Relaxed structures: CoFe2Si

In CoFe2Si, every Co atom was replaced by Be, Al, Ti or Re. Each began in the structure of CoFe2Si, and the atoms and the lattice relaxed within its symmetry.

CoFe2Si (Fm-3m), spin-polarized, relaxed in r2SCAN (GPAW) (doubtful):
{"group": "Fm-3m", "cell": {"a": 5.65}, "sites": [["Co", "4a", 0, 0, 0], ["Fe", "8c", 0.25, 0.25, 0.25], ["Si", "4b", 0, 0, 0.5]]}

CoFe2Si (Fm-3m), spin-polarized, relaxed in OFR2 (VASP):
{"group": "Fm-3m", "cell": {"a": 5.531}, "sites": [["Co", "4a", 0, 0, 0], ["Fe", "8c", 0.25, 0.25, 0.25], ["Si", "4b", 0, 0, 0.5]]}

BeFe2Si (Fm-3m), spin-polarized, relaxed in PBEsol (VASP):
{"group": "Fm-3m", "cell": {"a": 5.342}, "sites": [["Be", "4a", 0, 0, 0], ["Fe", "8c", 0.25, 0.25, 0.25], ["Si", "4b", 0, 0, 0.5]]}

BeFe2Si (Fm-3m), spin-polarized, relaxed in r2SCAN (GPAW):
{"group": "Fm-3m", "cell": {"a": 5.373}, "sites": [["Be", "4a", 0, 0, 0], ["Fe", "8c", 0.25, 0.25, 0.25], ["Si", "4b", 0, 0, 0.5]]}

BeFe2Si (Fm-3m), spin-polarized, relaxed in OFR2 (VASP):
{"group": "Fm-3m", "cell": {"a": 5.342}, "sites": [["Be", "4a", 0, 0, 0], ["Fe", "8c", 0.25, 0.25, 0.25], ["Si", "4b", 0, 0, 0.5]]}

AlFe2Si (Fm-3m), relaxed in PBEsol (VASP):
{"group": "Fm-3m", "cell": {"a": 5.552}, "sites": [["Al", "4a", 0, 0, 0], ["Fe", "8c", 0.25, 0.25, 0.25], ["Si", "4b", 0, 0, 0.5]]}

AlFe2Si (Fm-3m), relaxed in r2SCAN (GPAW):
{"group": "Fm-3m", "cell": {"a": 5.572}, "sites": [["Al", "4a", 0, 0, 0], ["Fe", "8c", 0.25, 0.25, 0.25], ["Si", "4b", 0, 0, 0.5]]}

AlFe2Si (Fm-3m), relaxed in OFR2 (VASP):
{"group": "Fm-3m", "cell": {"a": 5.544}, "sites": [["Al", "4a", 0, 0, 0], ["Fe", "8c", 0.25, 0.25, 0.25], ["Si", "4b", 0, 0, 0.5]]}

TiFe2Si (Fm-3m), relaxed in PBEsol (VASP):
{"group": "Fm-3m", "cell": {"a": 5.625}, "sites": [["Fe", "8c", 0.25, 0.25, 0.25], ["Si", "4b", 0, 0, 0.5], ["Ti", "4a", 0, 0, 0]]}

TiFe2Si (Fm-3m), relaxed in r2SCAN (GPAW):
{"group": "Fm-3m", "cell": {"a": 5.663}, "sites": [["Fe", "8c", 0.25, 0.25, 0.25], ["Si", "4b", 0, 0, 0.5], ["Ti", "4a", 0, 0, 0]]}

TiFe2Si (Fm-3m), relaxed in OFR2 (VASP):
{"group": "Fm-3m", "cell": {"a": 5.629}, "sites": [["Fe", "8c", 0.25, 0.25, 0.25], ["Si", "4b", 0, 0, 0.5], ["Ti", "4a", 0, 0, 0]]}

ReFe2Si (Fm-3m), spin-polarized, relaxed in r2SCAN (GPAW):
{"group": "Fm-3m", "cell": {"a": 5.751}, "sites": [["Fe", "8c", 0.25, 0.25, 0.25], ["Re", "4a", 0, 0, 0], ["Si", "4b", 0, 0, 0.5]]}

ReFe2Si (Fm-3m), spin-polarized, relaxed in OFR2 (VASP):
{"group": "Fm-3m", "cell": {"a": 5.718}, "sites": [["Fe", "8c", 0.25, 0.25, 0.25], ["Re", "4a", 0, 0, 0], ["Si", "4b", 0, 0, 0.5]]}

BeFe2Si (Fm-3m), held on the lattice of CoFe2Si, spin-polarized, relaxed in PBEsol (VASP):
{"group": "Fm-3m", "cell": {"a": 5.515}, "sites": [["Be", "4a", 0, 0, 0], ["Fe", "8c", 0.25, 0.25, 0.25], ["Si", "4b", 0, 0, 0.5]]}

BeFe2Si (Fm-3m), held on the lattice of CoFe2Si, spin-polarized, relaxed in r2SCAN (GPAW) (doubtful):
{"group": "Fm-3m", "cell": {"a": 5.65}, "sites": [["Be", "4a", 0, 0, 0], ["Fe", "8c", 0.25, 0.25, 0.25], ["Si", "4b", 0, 0, 0.5]]}

BeFe2Si (Fm-3m), held on the lattice of CoFe2Si, spin-polarized, relaxed in OFR2 (VASP):
{"group": "Fm-3m", "cell": {"a": 5.531}, "sites": [["Be", "4a", 0, 0, 0], ["Fe", "8c", 0.25, 0.25, 0.25], ["Si", "4b", 0, 0, 0.5]]}
